Sr2PbH8 (C2/m)

This crystal was built from Sr2SnF8 (C2/m) by replacing F by H, then replacing Sn by Pb.

Method
r2SCAN: meta-GGA DFT (VASP), gave the structure
G0W0@r2SCAN: many-body GW (VASP), at the r2SCAN geometry
PBEsol: plane-wave DFT (VASP), relaxed for itself

Computing times, on virtual CPUs of a shared Intel Xeon server
Method | k-points | One run
r2SCAN (VASP) | 6×6×8 | not given
r2SCAN (GPAW) | 6×6×8 | 6.3 min on 8 CPUs
PBEsol (VASP) | 6×6×8 | not given
MS2 (VASP) | 6×6×8 | not given
OFR2 (VASP) | 6×6×8 | not given
B3LYP (VASP) | 3×3×4 | not given
HSE06 (VASP) | 6×6×8 | not given
G0W0@r2SCAN (VASP) | 3×3×4 | not given
evGW0@r2SCAN (VASP) | 2×2×3 | not given
RPA@r2SCAN (VASP) | n/a | not given
One run is the wall time to compute the 11-atom cell from scratch, at fixed geometry with those k-points, plus any analysis of its bands, orbitals and charges, which differs between methods. HSE06 (VASP) takes its exact exchange from every second k-point along each axis. The RPA's time for a cell covers about twenty starts of its program, on the primitive cell and several k-meshes, which count as one run.

The G0W0@r2SCAN gap is rough, as its basis and k-mesh aren't fully converged. Spin-orbit coupling is left out of the properties listed below, though the crystal holds Pb.

Structure
The crystal is monoclinic, C2/m (No. 12), with a = 10.074 Å, b = 7.613 Å, c = 4.639 Å, β = 109.4°. Its sites are H 4i (0.1027, 0, 0.742), 4i (0.4094, 0, 0.190), 8j (0.1330, 0.177, 0.270); Sr 4i (0.3339, 0, 0.636); Pb 2a (0, 0, 0). Sr has 8 H at 2.43 to 2.55 Å.

Stability
At 0 K, the machine-learned potential MACE-MPA-0 finds it unstable, with imaginary vibration at the zone centre (down to 88i cm⁻¹). The RPA's numerical error is about 5 meV per atom in a crystal with a clear gap and 15 in one without, or at times three times that, so it doesn't resolve smaller differences. In RPA@r2SCAN (VASP), at the r2SCAN geometry, this crystal's formation energy from the elements is 0.022 eV/atom.

Properties
Property | Method and value
Band gap (eV) | r2SCAN gives 1.45, G0W0@r2SCAN gives 2.70, PBEsol gives 1.01
Formation energy (eV/atom) | r2SCAN gives −0.036, PBEsol gives −0.001
Volume per atom (Å³) | r2SCAN gives 15.25, PBEsol gives 14.75
Harmonic-mean electron mass (m_e) | r2SCAN gives 0.667, PBEsol gives 0.524
Harmonic-mean hole mass (m_e) | PBEsol gives 1.70

In r2SCAN the gap is indirect; the valence edge is mainly H s; the conduction edge is mainly Pb s and H s. The self-consistent evGW0@r2SCAN in the program VASP gives a band gap of 2.95 eV.